Crystal record: Lu2SSe2 (C2)

This crystal was built from Sc2SSe2 (Immm) by replacing Sc by Lu, then rearranging the S and Se atoms into a pattern of space group C2.

How was it computed?
Structure relaxed by HSE06 in the program VASP. Relaxed separately: r2SCAN (VASP).

Computing times, on virtual CPUs of a shared Intel Xeon server
Method | k-points | One run
HSE06 (VASP) | 2×2×2 | not given
r2SCAN (VASP) | 4×4×4 | not given
TASK (GPAW) | 4×4×4 | 5.9 min on 6 CPUs
DD-RSH-CAM (VASP) | 2×2×2 | not given
One run is the wall time to compute the 10-atom cell from scratch, at fixed geometry with those k-points, plus any analysis of its bands, orbitals and charges, which differs between methods. One run of DD-RSH-CAM (VASP) leaves out the run for its permittivity. Semilocal runs correct the energies, forces and stresses of HSE06 (VASP) for a coarse k-mesh, and a single run's time leaves them out.

The formation energy's elemental references include the S8 molecule. The HSE06 k-mesh is coarse, which can put its gap about 0.1 eV off.

Where are the atoms?
The crystal is monoclinic (C2). Its primitive cell in JSON:
{"lattice_angstrom": [[0.0, 3.935, 5.5123], [0.0, -3.9331, 5.5109], [6.148, -1.9675, -2.7561]], "species": ["S", "S", "Se", "Se", "Se", "Se", "Lu", "Lu", "Lu", "Lu"], "fractional": [[0.75, 0.25, 0.0001], [0.0591, 0.25, 0.6182], [0.2507, 0.75, 0.0014], [0.5684, 0.75, 0.6367], [0.4311, 0.25, 0.3621], [0.9343, 0.75, 0.3685], [0.6665, 0.4958, 0.3194], [0.153, 0.0042, 0.3194], [0.8437, 0.0095, 0.6871], [0.3433, 0.4905, 0.6871]]}

What does the calculation predict?
Band gap (eV): HSE06 gives 2.11, r2SCAN gives 1.58
Formation energy (eV/atom): HSE06 gives −2.104, r2SCAN gives −2.156
Volume per atom (Å³): HSE06 gives 26.66, r2SCAN gives 26.30

In HSE06 the gap is indirect; the valence edge is mainly Se p; the conduction edge is mainly Lu d. PBEsol in the program VASP disagrees on the band gap, giving 0.95 eV.

What is known of its stability?
At 0 K, the machine-learned potential SevenNet-l3i5 finds no imaginary vibration in a supercell of 80 atoms. In HSE06 another ordering, of space group C2/m, lies 14 meV/atom lower.